Relaxed structures: Hf3Ta4C7

One point defect at a time was put into Hf3Ta4C7: C vacancy (site 1 of 7); C vacancy (site 5 of 7). The perfect cell has 42 atoms. Its lattice was held, and the atoms relaxed.

Hf3Ta4C7 (P1), relaxed in r2SCAN:
42
Lattice="-0.0009 -5.5486 0 -4.8057 2.7735 0 0.0005 1.8497 -18.338" pbc="T T T"
C -3.204 -1.85 -17.023
C 0 -1.85 -17.023
C -1.602 0.924 -17.023
Ta -1.602 -2.774 -15.75
Ta -3.204 0 -15.75
Ta 0 0 -15.75
C 0 -3.699 -14.487
C -1.602 -0.925 -14.487
C -3.204 1.849 -14.487
Hf -3.204 -1.851 -13.111
Hf 0 -1.85 -13.111
Hf -1.602 0.924 -13.111
C -1.602 -2.774 -11.762
C -3.204 0 -11.762
C 0 0 -11.762
Hf 0 -3.699 -10.421
Hf -1.602 -0.925 -10.421
Hf -3.204 1.849 -10.421
C -3.204 -1.85 -9.038
C 0 -1.85 -9.038
C -1.602 0.924 -9.038
Ta -1.602 -2.774 -7.775
Ta -3.204 0 -7.775
Ta 0 0.001 -7.775
C -0.001 -3.699 -6.502
C -1.602 -0.925 -6.502
C -3.204 1.849 -6.502
Ta -3.204 -1.851 -5.225
Ta 0 -1.85 -5.225
Ta -1.602 0.924 -5.225
C -1.602 -2.775 -3.954
C -3.204 -0.001 -3.954
C 0 0 -3.954
Ta -0.001 -3.699 -2.685
Ta -1.602 -0.925 -2.685
Ta -3.204 1.849 -2.685
C -3.204 -1.85 -1.415
C 0 -1.849 -1.415
C -1.602 0.925 -1.415
Hf -1.602 -2.774 -0.047
Hf -3.204 0 -0.047
Hf 0 0.001 -0.047

Hf3Ta4C7 (started in P1), relaxed in PBEsol (doubtful: it relaxed to a cell whose proportions differ from the given one's by over 8%):
{"group": "Cm", "cell": {"a": 5.517, "b": 3.186, "c": 18.321, "beta": 95.76}, "sites": [["C", "2a", 0.0023, 0.5, 0.5069], ["C", "2a", 0.07, 0, 0.2101], ["C", "2a", 0.141, 0.5, 0.923], ["C", "2a", 0.2152, 0, 0.6453], ["C", "2a", 0.2862, 0.5, 0.3585], ["C", "2a", 0.3572, 0, 0.0718], ["C", "2a", 0.4281, 0.5, 0.7844], ["Hf", "2a", 0.1439, 0, 0.4317], ["Hf", "2a", 0.4282, 0, 0.2849], ["Hf", "2a", 0.4992, 0.5, 0.9975], ["Ta", "2a", 0.0716, 0.5, 0.715], ["Ta", "2a", 0.2137, 0.5, 0.1411], ["Ta", "2a", 0.2845, 0, 0.8538], ["Ta", "2a", 0.3588, 0.5, 0.5759]]}

Hf3Ta4C7 (P1), relaxed in r2SCAN+D3(BJ)-ATM:
42
Lattice="-0.0008 -5.5402 0.0001 -4.7984 2.7694 0.0001 0.0007 1.847 -18.2994" pbc="T T T"
C -3.199 -1.847 -16.987
C 0 -1.847 -16.988
C -1.599 0.923 -16.988
Ta -1.6 -2.77 -15.717
Ta -3.199 0 -15.717
Ta 0 0 -15.717
C 0 -3.693 -14.456
C -1.599 -0.923 -14.456
C -3.199 1.847 -14.456
Hf -3.199 -1.848 -13.084
Hf 0 -1.847 -13.084
Hf -1.599 0.923 -13.084
C -1.6 -2.77 -11.737
C -3.199 0 -11.737
C 0 0 -11.738
Hf 0 -3.694 -10.399
Hf -1.599 -0.924 -10.399
Hf -3.199 1.846 -10.399
C -3.199 -1.847 -9.02
C 0 -1.847 -9.02
C -1.599 0.923 -9.02
Ta -1.6 -2.77 -7.759
Ta -3.199 0 -7.759
Ta 0 0.001 -7.759
C 0 -3.693 -6.488
C -1.6 -0.923 -6.488
C -3.199 1.847 -6.488
Ta -3.199 -1.848 -5.214
Ta 0 -1.847 -5.214
Ta -1.599 0.923 -5.214
C -1.6 -2.77 -3.945
C -3.199 -0.001 -3.945
C 0 0 -3.945
Ta 0 -3.694 -2.679
Ta -1.6 -0.924 -2.679
Ta -3.199 1.846 -2.679
C -3.199 -1.847 -1.412
C 0 -1.847 -1.412
C -1.599 0.923 -1.412
Hf -1.6 -2.769 -0.047
Hf -3.199 0 -0.047
Hf 0 0.001 -0.047

A neutral C vacancy (site 1 of 7) in Hf3Ta4C7 (P1), 42-atom cell, relaxed in r2SCAN:
41
Lattice="-0.0009 -5.5486 0 -4.8057 2.7735 0 0.0005 1.8497 -18.338" pbc="T T T"
C 0 -1.853 -17.039
C -3.201 -1.848 -17.039
C -1.605 0.926 -17.039
Ta 0 0 -15.801
Ta -1.602 -2.775 -15.745
Ta -3.204 -0.001 -15.745
C 0 -3.698 -14.491
C -1.603 -0.926 -14.491
C -3.203 1.848 -14.491
Hf -3.206 -1.851 -13.111
Hf 0 -1.848 -13.114
Hf -1.6 0.924 -13.111
C -1.603 -2.775 -11.77
C -3.204 0 -11.77
C 0 0 -11.772
Hf 0 -3.695 -10.419
Hf -1.599 -0.927 -10.419
Hf -3.206 1.847 -10.419
C -3.204 -1.85 -9.032
C 0 -1.85 -9.05
C -1.602 0.925 -9.032
Ta -1.582 -2.763 -7.787
Ta -3.224 0.011 -7.787
Ta 0 -0.023 -7.787
C 0 -3.682 -6.492
C -1.587 -0.934 -6.492
C -3.219 1.84 -6.492
Ta -3.204 -1.85 -5.266
Ta -1.602 0.925 -5.266
Ta 0 -1.849 -5.113
C -1.592 -2.768 -3.929
C -3.214 0.006 -3.929
C 0 -0.012 -3.929
Ta -0.001 -3.841 -2.721
Ta -1.725 -0.854 -2.721
Ta -3.081 1.921 -2.721
C -3.204 -1.85 -1.402
C -1.602 0.925 -1.402
Hf -0.001 -5.47 -0.015
Hf -1.67 -2.813 -0.015
Hf -3.137 -0.039 -0.015

A neutral C vacancy (site 1 of 7) in Hf3Ta4C7 (P1), 42-atom cell, relaxed in PBEsol (doubtful: it relaxed to a cell whose proportions differ from the given one's by over 8%):
41
Lattice="-0.0005 -5.5174 0 -4.7785 2.7583 0 0.0002 1.8391 -18.2288" pbc="T T T"
C -3.183 -1.838 -16.938
C 0 -1.843 -16.938
C -1.596 0.921 -16.938
Ta -1.593 -2.759 -15.651
Ta -3.186 -0.001 -15.651
Ta 0 0 -15.704
C 0 -3.678 -14.403
C -1.593 -0.92 -14.403
C -3.185 1.839 -14.403
Hf -3.188 -1.84 -13.036
Hf 0 -1.838 -13.039
Hf -1.591 0.919 -13.036
C -1.593 -2.759 -11.7
C -3.186 0 -11.7
C 0 0 -11.702
Hf 0 -3.675 -10.358
Hf -1.591 -0.922 -10.358
Hf -3.188 1.837 -10.358
C -3.186 -1.839 -8.982
C 0 -1.84 -8.998
C -1.593 0.92 -8.982
Ta -1.577 -2.75 -7.741
Ta -3.202 0.009 -7.741
Ta 0 -0.019 -7.741
C 0 -3.661 -6.455
C -1.578 -0.928 -6.455
C -3.2 1.83 -6.455
Ta -3.186 -1.84 -5.225
Ta -1.593 0.919 -5.225
Ta 0 -1.839 -5.1
C -1.584 -2.753 -3.905
C -3.195 0.006 -3.905
C 0 -0.011 -3.905
Ta 0 -3.809 -2.7
Ta -1.706 -0.854 -2.701
Ta -3.072 1.905 -2.701
C -3.186 -1.839 -1.392
C -1.593 0.92 -1.392
Hf 0 -5.442 -0.014
Hf -1.658 -2.797 -0.014
Hf -3.121 -0.038 -0.014

A neutral C vacancy (site 5 of 7) in Hf3Ta4C7 (P1), 42-atom cell, relaxed in r2SCAN:
41
Lattice="-0.0009 -5.5486 0 -4.8057 2.7735 0 0.0005 1.8497 -18.338" pbc="T T T"
C -3.204 -1.849 -17.023
C 0 -1.849 -17.023
C -1.602 0.924 -17.024
Ta -3.204 0 -15.757
Ta 0.001 0.001 -15.757
Ta -1.602 -2.775 -15.711
C -4.8 -0.929 -14.468
C -1.602 -0.918 -14.468
C -3.209 1.846 -14.469
Hf -3.268 -1.812 -13.155
Hf -1.602 0.851 -13.155
Hf -4.742 0.962 -13.155
C -3.204 -0.001 -11.762
C 0 0 -11.762
Hf -4.742 -0.964 -10.376
Hf -1.602 -0.851 -10.376
Hf -3.268 1.811 -10.376
C -3.209 -1.848 -9.058
C -4.801 0.926 -9.058
C -1.602 0.919 -9.059
Ta -1.602 -2.776 -7.831
Ta -3.204 -0.001 -7.768
Ta 0 -0.001 -7.768
C -0.004 -3.697 -6.503
C -1.602 -0.929 -6.503
C -3.2 1.851 -6.503
Ta -3.191 -1.857 -5.22
Ta -0.013 -1.857 -5.22
Ta -1.602 0.94 -5.223
C -1.602 -2.774 -3.955
C -3.204 0 -3.96
C 0 0 -3.96
Ta -0.008 -3.695 -2.688
Ta -1.602 -0.931 -2.689
Ta -3.196 1.853 -2.688
C -3.205 -1.85 -1.411
C -4.805 0.924 -1.411
C -1.602 0.925 -1.408
Hf -1.602 -2.777 -0.034
Hf -3.201 0.001 -0.042
Hf -0.003 0.001 -0.042

A neutral C vacancy (site 5 of 7) in Hf3Ta4C7 (P1), 42-atom cell, relaxed in PBEsol (doubtful: it relaxed to a cell whose proportions differ from the given one's by over 8%):
41
Lattice="-0.0005 -5.5174 0 -4.7785 2.7583 0 0.0002 1.8391 -18.2288" pbc="T T T"
C -3.186 -1.839 -16.921
C 0 -1.839 -16.921
C -1.593 0.919 -16.921
Ta -3.186 0 -15.664
Ta 0 0.001 -15.664
Ta -1.593 -2.759 -15.62
C -4.772 -0.924 -14.38
C -1.593 -0.912 -14.379
C -3.192 1.835 -14.38
Hf -3.246 -1.804 -13.076
Hf -1.593 0.85 -13.076
Hf -4.718 0.955 -13.076
C -3.186 0 -11.694
C 0 0 -11.694
Hf -4.719 -0.956 -10.317
Hf -1.593 -0.851 -10.316
Hf -3.246 1.803 -10.316
C -3.192 -1.837 -9.008
C -4.773 0.922 -9.008
C -1.593 0.912 -9.009
Ta -1.593 -2.761 -7.78
Ta -3.186 -0.001 -7.725
Ta 0 -0.001 -7.725
C -0.004 -3.676 -6.466
C -1.593 -0.924 -6.466
C -3.182 1.841 -6.466
Ta -3.176 -1.845 -5.192
Ta -0.01 -1.844 -5.192
Ta -1.593 0.932 -5.193
C -1.593 -2.759 -3.931
C -3.186 0 -3.936
C 0 0 -3.936
Ta -0.005 -3.676 -2.669
Ta -1.593 -0.924 -2.67
Ta -3.181 1.841 -2.669
C -3.186 -1.839 -1.401
C 0 -1.839 -1.401
C -1.593 0.92 -1.397
Hf -1.593 -2.761 -0.034
Hf -3.184 0.001 -0.04
Hf -0.002 0.001 -0.04

A neutral C vacancy (site 5 of 7) in Hf3Ta4C7 (P1), 42-atom cell, relaxed in r2SCAN+D3(BJ)-ATM:
41
Lattice="-0.0008 -5.5402 0.0001 -4.7984 2.7694 0.0001 0.0007 1.847 -18.2994" pbc="T T T"
C -3.199 -1.846 -16.988
C 0 -1.846 -16.988
C -1.599 0.923 -16.988
Ta -1.6 -2.771 -15.678
Ta -3.199 0 -15.723
Ta 0.001 0.001 -15.724
C -4.793 -0.927 -14.437
C -1.599 -0.916 -14.436
C -3.204 1.843 -14.437
Hf -3.262 -1.81 -13.126
Hf -1.599 0.851 -13.126
Hf -4.736 0.96 -13.126
C -3.199 0 -11.737
C 0 0 -11.737
Hf -4.736 -0.961 -10.356
Hf -1.599 -0.851 -10.356
Hf -3.261 1.809 -10.356
C -3.204 -1.845 -9.04
C -4.794 0.925 -9.04
C -1.599 0.918 -9.041
Ta -1.6 -2.771 -7.814
Ta -3.199 -0.001 -7.752
Ta 0 -0.001 -7.752
C -0.004 -3.691 -6.49
C -1.6 -0.928 -6.49
C -3.195 1.848 -6.49
Ta -3.187 -1.854 -5.21
Ta -0.013 -1.854 -5.21
Ta -1.599 0.938 -5.212
C -3.199 0 -3.952
C 0 0 -3.952
C -1.6 -2.77 -3.947
Ta -0.007 -3.69 -2.682
Ta -1.6 -0.929 -2.683
Ta -3.192 1.85 -2.682
C -3.2 -1.847 -1.408
C -4.798 0.923 -1.408
C -1.599 0.924 -1.404
Hf -1.6 -2.773 -0.034
Hf -3.197 0.001 -0.042
Hf -0.003 0.001 -0.042
